Trigonal Al8Te4Se3S from first principles

Al8Te4Se3S was modelled from Ga8Te4Se3S (P3m1; itself made from GaSe by substitution) by replacing Ga by Al.

Method
Structure relaxed by r2SCAN+D3(BJ) in the program VASP. Also run on that structure: the hybrid HSE06@PBE (GPAW). Relaxed separately: PBE+D3(BJ) (VASP).

Computing times, on virtual CPUs of a shared server
Method | k-points | One run
r2SCAN+D3(BJ) (VASP) | 7×7×1 | not given
r2SCAN+D3(BJ) (GPAW) | 7×7×1 | 7.4 min on 4 CPUs
PBE+D3(BJ) (VASP) | 7×7×1 | not given
r2SCAN+rVV10 (VASP) | 7×7×1 | not given
HSE06@PBE (GPAW) | 4×4×1 | 90 s on 4 CPUs
One run is the wall time to compute the 16-atom cell from scratch, at fixed geometry with those k-points, plus any analysis of its bands, orbitals and charges, which differs between methods.

Spin-orbit coupling is left out of the properties listed below, though the crystal holds Te. The formation energy's elemental references include the S8 molecule.

Properties
Property | r2SCAN+D3(BJ) | HSE06@PBE | PBE+D3(BJ)
Band gap (eV) | 1.25 | 1.58 | 0.88
Formation energy (eV/atom) | −0.599 | n/a | −0.457
Volume per atom (Å³) | 27.50 | n/a | 26.96
Harmonic-mean electron mass (m_e) | 0.584 | n/a | 0.548
Harmonic-mean hole mass (m_e) | 0.46 | n/a | 0.35

In r2SCAN+D3(BJ) the gap is indirect; the valence edge is mainly Te p and Se p.

Stability
At 0 K, the machine-learned potential PET-OMat-S+D3(BJ) finds no imaginary vibration in a supercell of 64 atoms.

Structure
Trigonal, P3m1 (No. 156), with a = 3.890 Å, c = 33.574 Å
S 1a (0, 0, 0.1851)
Al 1c (2/3, 1/3, 0.7909), 1a (0, 0, 0.4498), 1b (1/3, 2/3, 0.2875), 1a (0, 0, 0.9666), 1c (2/3, 1/3, 0.7146), 1b (1/3, 2/3, 0.2111), 1a (0, 0, 0.0428), 1a (0, 0, 0.5261)
Se 1a (0, 0, 0.3193), 1a (0, 0, 0.8228), 1c (2/3, 1/3, 0.4180)
Te 1b (1/3, 2/3, 0.0830), 1b (1/3, 2/3, 0.9264), 1a (0, 0, 0.6743), 1c (2/3, 1/3, 0.5664)